Relaxed structures: Y2IrSi2

Films of Y2IrSi2 with (100) faces were cut to different thicknesses. Each has the bulk's composition, and bare surfaces. Indices refer to the conventional cell of the ordered crystal (P4/mbm). The in-plane lattice was held at the bulk's, and all atoms relaxed.

Y2IrSi2 (P4/mbm), relaxed in PBEsol:
{"group": "P4/mbm", "cell": {"a": 6.448, "c": 4.435}, "sites": [["Ir", "2b", 0, 0, 0.5], ["Si", "4h", 0.1338, 0.3662, 0.5], ["Y", "4g", 0.1754, 0.6754, 0]]}

Y2IrSi2 (P4/mbm), relaxed in r2SCAN+SOC:
{"group": "P4/mbm", "cell": {"a": 6.494, "c": 4.479}, "sites": [["Ir", "2b", 0, 0, 0.5], ["Si", "4h", 0.1335, 0.3665, 0.5], ["Y", "4g", 0.1757, 0.6757, 0]]}

The (100) surface of Y2IrSi2 (P4/mbm), 6.4 Å film, relaxed in r2SCAN:
10
Lattice="6.497 0 0 0 4.4769 0 0 0 18.4863" pbc="T T F"
Y 4.986 0 6.592
Si 2.175 2.238 6.625
Ir 0.007 2.238 7.742
Y 1.832 0 8.439
Si 3.995 2.238 8.352
Y 5.08 0 10.047
Si 0.746 2.238 10.134
Ir 3.255 2.238 10.744
Y 1.738 0 11.894
Si 5.423 2.238 11.861

The (100) surface of Y2IrSi2 (P4/mbm), 6.4 Å film, relaxed in PBEsol:
10
Lattice="6.448 0 0 0 4.435 0 0 0 18.4863" pbc="T T F"
Y 4.929 0 6.621
Si 2.177 2.218 6.633
Ir 0.002 2.218 7.749
Y 1.821 0 8.446
Si 3.967 2.218 8.368
Y 5.045 0 10.04
Si 0.743 2.218 10.118
Ir 3.226 2.218 10.737
Y 1.705 0 11.865
Si 5.401 2.218 11.853

The (100) surface of Y2IrSi2 (P4/mbm), 6.4 Å film, relaxed in r2SCAN+SOC:
10
Lattice="6.4938 0 0 0 4.4791 0 0 0 18.4863" pbc="T T F"
Y 4.993 0 6.592
Si 2.163 2.24 6.626
Ir 0.002 2.24 7.75
Y 1.835 0 8.441
Si 3.995 2.24 8.352
Y 5.082 0 10.045
Si 0.748 2.24 10.134
Ir 3.249 2.24 10.736
Y 1.746 0 11.894
Si 5.41 2.24 11.86

The (100) surface of Y2IrSi2 (P4/mbm), 9.7 Å film, relaxed in r2SCAN:
15
Lattice="6.497 0 0 0 4.4769 0 0 0 21.7106" pbc="T T F"
Y 4.937 0 6.525
Si 2.131 2.238 6.561
Ir 6.451 2.238 7.704
Y 1.847 0 8.339
Si 3.975 2.238 8.347
Y 5.073 0 9.887
Si 0.853 2.238 9.979
Ir 3.248 2.238 10.855
Si 5.643 2.238 11.731
Y 1.424 0 11.823
Y 4.649 0 13.372
Si 2.522 2.238 13.363
Ir 0.046 2.238 14.007
Si 4.366 2.238 15.15
Y 1.56 0 15.185

The (100) surface of Y2IrSi2 (P4/mbm), 9.7 Å film, relaxed in PBEsol:
15
Lattice="6.448 0 0 0 4.435 0 0 0 21.7106" pbc="T T F"
Y 4.877 0 6.568
Si 2.131 2.218 6.592
Ir 6.395 2.218 7.722
Y 1.834 0 8.372
Si 3.939 2.218 8.379
Y 5.045 0 9.893
Si 0.85 2.218 9.984
Ir 3.224 2.218 10.855
Si 5.598 2.218 11.727
Y 1.403 0 11.818
Y 4.614 0 13.338
Si 2.509 2.218 13.332
Ir 0.053 2.218 13.988
Y 1.571 0 15.143
Si 4.317 2.218 15.118

The (100) surface of Y2IrSi2 (P4/mbm), 9.7 Å film, relaxed in r2SCAN+SOC:
15
Lattice="6.4938 0 0 0 4.4791 0 0 0 21.7106" pbc="T T F"
Y 4.946 0 6.526
Si 2.126 2.24 6.564
Ir 6.448 2.24 7.709
Y 1.852 0 8.346
Si 3.974 2.24 8.348
Y 5.075 0 9.884
Si 0.853 2.24 9.98
Ir 3.247 2.24 10.855
Si 5.64 2.24 11.73
Y 1.419 0 11.827
Y 4.642 0 13.365
Si 2.519 2.24 13.363
Ir 0.046 2.24 14.001
Si 4.367 2.24 15.147
Y 1.548 0 15.185

The (100) surface of Y2IrSi2 (P4/mbm), 12.9 Å film, relaxed in r2SCAN:
20
Lattice="6.497 0 0 0 4.4769 0 0 0 24.935" pbc="T T F"
Y 4.942 0 6.463
Si 2.146 2.238 6.51
Ir 6.459 2.238 7.654
Y 1.86 0 8.288
Si 3.986 2.238 8.301
Y 5.111 0 9.807
Si 0.886 2.238 9.924
Ir 3.27 2.238 10.818
Si 5.702 2.238 11.717
Y 1.371 0 11.762
Y 4.62 0 13.173
Si 2.454 2.238 13.218
Ir 0.021 2.238 14.117
Si 4.135 2.238 15.011
Y 1.862 0 15.128
Y 5.109 0 16.647
Si 0.737 2.238 16.634
Ir 3.211 2.238 17.281
Si 5.395 2.238 18.425
Y 1.693 0 18.472

The (100) surface of Y2IrSi2 (P4/mbm), 12.9 Å film, relaxed in PBEsol:
20
Lattice="6.448 0 0 0 4.435 0 0 0 24.935" pbc="T T F"
Y 4.884 0 6.526
Si 2.15 2.218 6.56
Ir 6.406 2.218 7.688
Y 1.849 0 8.335
Si 3.951 2.218 8.349
Y 5.083 0 9.831
Si 0.884 2.218 9.943
Ir 3.249 2.218 10.829
Si 5.657 2.218 11.726
Y 1.35 0 11.777
Y 4.574 0 13.158
Si 2.433 2.218 13.209
Ir 0.025 2.218 14.106
Si 4.108 2.218 14.992
Y 1.859 0 15.104
Y 5.073 0 16.6
Si 0.727 2.218 16.586
Ir 3.182 2.218 17.247
Y 1.66 0 18.409
Si 5.374 2.218 18.375

The (100) surface of Y2IrSi2 (P4/mbm), 12.9 Å film, relaxed in r2SCAN+SOC:
20
Lattice="6.4938 0 0 0 4.4791 0 0 0 24.935" pbc="T T F"
Y 4.944 0 6.466
Si 2.145 2.24 6.514
Ir 6.456 2.24 7.662
Y 1.862 0 8.294
Si 3.984 2.24 8.305
Y 5.111 0 9.807
Si 0.885 2.24 9.927
Ir 3.266 2.24 10.818
Si 5.697 2.24 11.718
Y 1.366 0 11.769
Y 4.613 0 13.166
Si 2.45 2.24 13.217
Ir 0.019 2.24 14.117
Si 4.132 2.24 15.008
Y 1.864 0 15.128
Y 5.109 0 16.641
Si 0.737 2.24 16.63
Ir 3.209 2.24 17.273
Si 5.392 2.24 18.421
Y 1.697 0 18.469
